Relaxed structures: CuBiBr2I2

In CuBiBr2I2 at 1.5 GPa, every Bi atom was replaced by As or Sb. Each began in the structure of CuBiBr2I2, and the atoms and the lattice relaxed at 1.5 GPa within its symmetry.

CuBiBr2I2 (P2/m), at 1.5 GPa, relaxed in LDA+U (VASP):
{"group": "P2/m", "cell": {"a": 6.177, "b": 3.959, "c": 6.985, "beta": 92.35}, "sites": [["Bi", "1a", 0, 0, 0], ["Br", "2n", 0.2743, 0.5, 0.1773], ["Cu", "1f", 0, 0.5, 0.5], ["I", "2m", 0.2591, 0, 0.6447]]}

CuBiBr2I2 (P2/m), at 1.5 GPa, relaxed in LDA (SIESTA):
{"group": "P2/m", "cell": {"a": 6.072, "b": 3.947, "c": 6.977, "beta": 92.5}, "sites": [["Bi", "1a", 0, 0, 0], ["Br", "2n", 0.2835, 0.5, 0.1813], ["Cu", "1f", 0, 0.5, 0.5], ["I", "2m", 0.2624, 0, 0.6431]]}

CuAsBr2I2 (P2/m), at 1.5 GPa, relaxed in PBE+D3(BJ) (GPAW):
{"group": "P2/m", "cell": {"a": 6.092, "b": 3.881, "c": 6.838, "beta": 91.58}, "sites": [["As", "1a", 0, 0, 0], ["Br", "2n", 0.2555, 0.5, 0.1559], ["Cu", "1f", 0, 0.5, 0.5], ["I", "2m", 0.2624, 0, 0.6617]]}

CuAsBr2I2 (P2/m), at 1.5 GPa, relaxed in LDA+U (VASP):
{"group": "P2/m", "cell": {"a": 6.016, "b": 3.813, "c": 6.672, "beta": 91.6}, "sites": [["As", "1a", 0, 0, 0], ["Br", "2n", 0.2534, 0.5, 0.1634], ["Cu", "1f", 0, 0.5, 0.5], ["I", "2m", 0.2646, 0, 0.6606]]}

CuAsBr2I2 (P2/m), at 1.5 GPa, relaxed in LDA (SIESTA):
{"group": "P2/m", "cell": {"a": 5.917, "b": 3.834, "c": 6.666, "beta": 92.09}, "sites": [["As", "1a", 0, 0, 0], ["Br", "2n", 0.2605, 0.5, 0.1671], ["Cu", "1f", 0, 0.5, 0.5], ["I", "2m", 0.2676, 0, 0.6588]]}

CuSbBr2I2 (P2/m), at 1.5 GPa, relaxed in PBE+D3(BJ) (GPAW):
{"group": "P2/m", "cell": {"a": 6.251, "b": 3.975, "c": 7.014, "beta": 92.47}, "sites": [["Br", "2n", 0.2733, 0.5, 0.1634], ["Cu", "1f", 0, 0.5, 0.5], ["I", "2m", 0.2589, 0, 0.6511], ["Sb", "1a", 0, 0, 0]]}

CuSbBr2I2 (P2/m), at 1.5 GPa, relaxed in LDA+U (VASP):
{"group": "P2/m", "cell": {"a": 6.143, "b": 3.919, "c": 6.892, "beta": 92.25}, "sites": [["Br", "2n", 0.2694, 0.5, 0.1733], ["Cu", "1f", 0, 0.5, 0.5], ["I", "2m", 0.2606, 0, 0.6487], ["Sb", "1a", 0, 0, 0]]}

CuSbBr2I2 (P2/m), at 1.5 GPa, relaxed in LDA (SIESTA):
{"group": "P2/m", "cell": {"a": 6.043, "b": 3.912, "c": 6.884, "beta": 92.44}, "sites": [["Br", "2n", 0.2787, 0.5, 0.1772], ["Cu", "1f", 0, 0.5, 0.5], ["I", "2m", 0.2639, 0, 0.647], ["Sb", "1a", 0, 0, 0]]}
